Computed properties of Zr2ZnIn (I4/mmm)

The starting structure is a calculated one from the Alexandria database (agm002325419).

The geometry is from r2SCAN (500 eV cutoff) under symmetry constraints. Values from the hybrid HSE06 follow a separate relaxation.

Computing times, on virtual CPUs of a shared Intel Xeon server
Method | k-points | One run
r2SCAN | 13×13×13 | 96 s on 1 CPU
r2SCAN+SOC | 13×13×13 | 73 s on 2 CPUs
HSE06 | 11×11×11 | 43 s on 8 CPUs
HISS | 11×11×11 | 46 s on 8 CPUs
One run is the wall time to compute the 4-atom cell from scratch, at fixed geometry with those k-points, plus any analysis of its bands, orbitals and charges, which differs between methods.

The plasma energy is the unscreened one, from the bands' slopes on the Fermi surface, which was sampled on a fine grid of its own, and not on the k-mesh. It is not the plasmon's energy, which is shifted by transitions between bands. Among metals that have been measured, Drude fits to optical data mostly come within 10% of such values for simple and noble metals. They are up to about 40% lower for transition metals and their compounds, and lower still for strongly correlated ones. The mean over directions is a root mean square, and can be far from the value in any one direction: here the values in the basal plane and along c differ by a factor of up to 1.5. The resistivity is only the part that phonons cause in a perfect, ordered crystal, by the Boltzmann equation with harmonic phonons and no thermal expansion. In tests, half of 74 compounds measured 1.1 to 2 times r2SCAN's value, or 1.2 to 2.1 times PBEsol's, in part from their defects. A quarter measured more, carbides often several times as much, and a few about a third less than was computed. The mean over directions is the inverse of the mean conductivity, and is near a polycrystal's value. HSE06 tends to make a metal's bands too wide and its moments too large, so a GGA is often nearer to measurement.

The crystal is tetragonal (I4/mmm). Its primitive cell in POSCAR format:
Zr2ZnIn
1.0
-2.1931 2.1931 4.199
2.1931 -2.1931 4.199
2.1931 2.1931 -4.199
Zn Zr In
1 2 1
Direct
0 0 0
0.75 0.25 0.5
0.25 0.75 0.5
0.5 0.5 0

Property | Method and value
Formation energy (eV/atom) | r2SCAN gives −0.347, HSE06 gives −0.320
Volume per atom (Å³) | r2SCAN gives 20.20, HSE06 gives 20.27
Resistivity from phonons at 300 K (mean over directions), in μΩ cm | r2SCAN gives 28.0
Drude plasma energy (mean over directions), in eV | r2SCAN gives 4.19

It has no band gap in r2SCAN, and the states at the Fermi level are mainly Zr d. It has none in HSE06 or HISS either.

At 0 K, r2SCAN finds no imaginary vibration in a supercell of 256 atoms.